Relaxed structures: MoGe2

The amount of Sb in MoGe2 was varied, by putting it in place of one Ge atom (10-fold site) in cells of 24 and 12 atoms. In each cell the atoms and the lattice relaxed.

MoGe2 (Pnma), relaxed in PBE (CP2K):
{"group": "Pnma", "cell": {"a": 6.443, "b": 3.502, "c": 8.684}, "sites": [["Ge", "4c", 0.0625, 0.75, 0.6335], ["Ge", "4c", 0.1354, 0.75, 0.0408], ["Mo", "4c", 0.2499, 0.25, 0.8291]]}

Sb substituting for Ge (10-fold site) in MoGe2 (Pnma), 6.25% Sb, relaxed in PBEsol (GPAW):
24
Lattice="0 -6.9092 0 6.395 -3.4546 0.0092 0.0123 3.4546 8.5586" pbc="T T T"
Ge 0.866 -4.329 0.358
Ge 0.866 -0.853 0.358
Ge 2.816 -6.046 1.11
Ge 2.8 -2.591 1.117
Mo 4.782 -7.802 1.436
Mo 4.782 -4.289 1.436
Mo 1.648 -4.348 2.819
Mo 1.648 -0.834 2.819
Sb 6.013 -6.046 3.153
Ge 6.024 -2.591 3.154
Ge 4.031 -4.27 3.931
Ge 4.031 -0.912 3.931
Ge 2.35 -6.046 4.655
Ge 2.315 -2.591 4.661
Ge 0.404 -4.349 5.472
Ge 0.404 -0.833 5.472
Mo 4.804 -6.046 5.727
Mo 4.801 -2.591 5.74
Mo 1.612 -2.591 7.108
Mo 1.611 0.864 7.122
Ge 3.601 -4.319 7.42
Ge 3.601 -0.863 7.42
Ge 5.541 -6.046 8.186
Ge 5.537 -2.591 8.206

Sb substituting for Ge (10-fold site) in MoGe2 (Pnma), 6.25% Sb, relaxed in PBE (CP2K):
24
Lattice="0 -7.0469 0 6.5223 -3.5235 0.0082 0.011 3.5235 8.6969" pbc="T T T"
Ge 0.88 -4.415 0.358
Ge 0.88 -0.87 0.358
Ge 2.864 -6.166 1.136
Ge 2.851 -2.643 1.143
Mo 4.871 -7.959 1.45
Mo 4.871 -4.373 1.45
Mo 1.679 -4.436 2.867
Mo 1.679 -0.849 2.867
Sb 6.127 -6.166 3.199
Ge 6.137 -2.643 3.192
Ge 4.101 -4.354 3.999
Ge 4.101 -0.931 3.999
Ge 2.4 -6.166 4.727
Ge 2.366 -2.643 4.734
Ge 0.418 -4.436 5.572
Ge 0.418 -0.849 5.572
Mo 4.901 -6.166 5.818
Mo 4.9 -2.643 5.826
Mo 1.648 -2.643 7.227
Mo 1.647 0.881 7.241
Ge 3.678 -4.405 7.532
Ge 3.678 -0.88 7.532
Ge 5.656 -6.166 8.322
Ge 5.65 -2.643 8.34

Sb substituting for Ge (10-fold site) in MoGe2 (Pnma), 12.5% Sb, relaxed in PBEsol (GPAW):
12
Lattice="0 -3.4607 0 -6.4843 0 -0.0328 -0.0436 0 -8.5752" pbc="T T T"
Ge -5.66 -0.865 -8.234
Ge -3.682 -2.596 -7.505
Mo -1.711 -0.865 -7.195
Mo -4.787 -0.865 -5.77
Sb -0.395 -2.596 -5.447
Ge -2.458 -0.865 -4.652
Ge -4.146 -2.596 -3.907
Ge -6.095 -0.865 -3.059
Mo -1.64 -2.596 -2.865
Mo -4.859 -2.596 -1.452
Ge -2.852 -0.865 -1.168
Ge -0.882 -2.596 -0.394

Sb substituting for Ge (10-fold site) in MoGe2 (Pnma), 12.5% Sb, relaxed in PBE (CP2K):
12
Lattice="0 -3.534 0 -6.6151 0 -0.0305 -0.0407 0 -8.7228" pbc="T T T"
Ge -5.773 -0.883 -8.382
Ge -3.756 -2.65 -7.625
Mo -1.746 -0.883 -7.327
Mo -4.878 -0.883 -5.868
Sb -0.405 -2.65 -5.546
Ge -2.517 -0.883 -4.723
Ge -4.224 -2.65 -3.978
Ge -6.214 -0.883 -3.092
Mo -1.67 -2.65 -2.914
Mo -4.953 -2.65 -1.473
Ge -2.902 -0.883 -1.195
Ge -0.897 -2.65 -0.397
